CsKGaCl5 (Imm2)

This crystal was modelled from Cs2InCl5 (I4mm) by replacing In by Ga, then replacing 50% of the Cs by K in an ordered pattern.

Method
The geometry is from r2SCAN (our DFT code, 500 eV cutoff) under symmetry constraints. Single-point runs followed with the hybrid HSE06 (our DFT code). Values from PBEsol (VASP) follow a separate relaxation.

Computing times, on virtual CPUs of a shared AMD EPYC server
Method | k-points | One run
r2SCAN (our DFT code) | 5×5×5 | 66 s on 1 CPU
PBEsol (VASP) | 5×5×5 | not given
r2SCAN+D3(BJ)-ATM (our DFT code) | 5×5×5 | 33 s on 1 CPU
DD-RSH-CAM (VASP) | 3×3×3 | not given
HSE06 (our DFT code) | 3×3×3 | 66 s on 1 CPU
One run is the wall time to compute the 8-atom cell from scratch, at fixed geometry with those k-points, plus any analysis of its bands, orbitals and charges, which differs between methods. One run of DD-RSH-CAM (VASP) leaves out the run for its permittivity.

A machine-learned potential finds that this structure, once disturbed, distorts and gains at least 15 meV per atom.

Properties
Property | r2SCAN | HSE06 | PBEsol
Band gap (eV) | 4.04 | 4.90 | 3.47
Formation energy (eV/atom) | −1.830 | n/a | −1.623
Volume per atom (Å³) | 32.35 | n/a | 31.26
Harmonic-mean electron mass (m_e) | 0.664 | n/a | 0.616
Mean electronic permittivity | 2.48 | n/a | 2.67

In r2SCAN the gap is direct; the valence edge is mainly Cl p; the conduction edge is mainly Ga s and Cl p. BLYP in our DFT code disagrees on the volume per atom, giving 38.65 Å³. The hybrid DD-RSH-CAM in the program VASP disagrees on the band gap, giving 7.35 eV. AK13 in the program VASP has no result, as it failed a test of convergence.

Stability
At 0 K, r2SCAN finds it unstable, with imaginary vibration at the zone centre (down to 44i cm⁻¹).

Structure
data_CsKGaCl5
_symmetry_space_group_name_H-M 'Imm2'
_symmetry_Int_Tables_number 44
_cell_length_a 7.347
_cell_length_b 7.451
_cell_length_c 9.456
_cell_angle_alpha 90
_cell_angle_beta 90
_cell_angle_gamma 90
loop_
_atom_site_label
_atom_site_fract_x
_atom_site_fract_y
_atom_site_fract_z
Cl1 0 0 0.9762
Cl2 0.2188 0.2168 0.2611
Ga1 0 0 0.2095
K1 0 0.5 0.4905
Cs1 0 0.5 0.0068

Ga has 5 Cl at 2.21 to 2.33 Å.